Relaxed structures: Gd5Sb3

One point defect at a time was put into Gd5Sb3: Sb interstitial; H interstitial. The perfect cell has 32 atoms. Its lattice was held, and the atoms relaxed.

Gd5Sb3 (P63/mcm), spin-polarized, relaxed in PBEsol:
{"group": "P6_3/mcm", "cell": {"a": 8.989, "c": 6.263}, "sites": [["Gd", "4d", "1/3", "2/3", 0], ["Gd", "6g", 0, 0.2494, 0.25], ["Sb", "6g", 0, 0.389, 0.75]]}

Gd5Sb3 (P63/mcm), spin-polarized, relaxed in r2SCAN:
{"group": "P6_3/mcm", "cell": {"a": 9.116, "c": 6.401}, "sites": [["Gd", "4d", "1/3", "2/3", 0], ["Gd", "6g", 0, 0.252, 0.25], ["Sb", "6g", 0, 0.3864, 0.75]]}

A neutral Sb interstitial in Gd5Sb3 (P63/mcm), 32-atom cell, spin-polarized, relaxed in PBEsol:
{"group": "P-31m", "cell": {"a": 8.989, "c": 12.527}, "sites": [["Gd", "2c", "1/3", "2/3", 0], ["Gd", "2d", "1/3", "2/3", 0.5], ["Gd", "4h", "1/3", "2/3", 0.2481], ["Gd", "6k", 0, 0.2513, 0.1229], ["Gd", "6k", 0, 0.2648, 0.6338], ["Sb", "1b", 0, 0, 0.5], ["Sb", "6k", 0, 0.3865, 0.3742], ["Sb", "6k", 0, 0.3885, 0.8773]]}

A neutral Sb interstitial in Gd5Sb3 (P63/mcm), 32-atom cell, spin-polarized, relaxed in r2SCAN:
{"group": "P-31m", "cell": {"a": 9.116, "c": 12.803}, "sites": [["Gd", "2c", "1/3", "2/3", 0], ["Gd", "2d", "1/3", "2/3", 0.5], ["Gd", "4h", "1/3", "2/3", 0.2484], ["Gd", "6k", 0, 0.2533, 0.1242], ["Gd", "6k", 0, 0.2636, 0.6339], ["Sb", "1b", 0, 0, 0.5], ["Sb", "6k", 0, 0.386, 0.8775], ["Sb", "6k", 0, 0.3869, 0.3732]]}

A neutral H interstitial in Gd5Sb3 (P63/mcm), 32-atom cell, spin-polarized, relaxed in PBEsol:
{"group": "P-31m", "cell": {"a": 8.989, "c": 12.527}, "sites": [["Gd", "2c", "1/3", "2/3", 0], ["Gd", "2d", "1/3", "2/3", 0.5], ["Gd", "4h", "1/3", "2/3", 0.2506], ["Gd", "6k", 0, 0.2492, 0.1253], ["Gd", "6k", 0, 0.2501, 0.6245], ["H", "1b", 0, 0, 0.5], ["Sb", "6k", 0, 0.3886, 0.375], ["Sb", "6k", 0, 0.3892, 0.8746]]}

A neutral H interstitial in Gd5Sb3 (P63/mcm), 32-atom cell, spin-polarized, relaxed in r2SCAN:
{"group": "P-31m", "cell": {"a": 9.116, "c": 12.803}, "sites": [["Gd", "2c", "1/3", "2/3", 0], ["Gd", "2d", "1/3", "2/3", 0.5], ["Gd", "4h", "1/3", "2/3", 0.2504], ["Gd", "6k", 0, 0.2517, 0.1248], ["Gd", "6k", 0, 0.2531, 0.6245], ["H", "1b", 0, 0, 0.5], ["Sb", "6k", 0, 0.3861, 0.3749], ["Sb", "6k", 0, 0.3865, 0.8745]]}
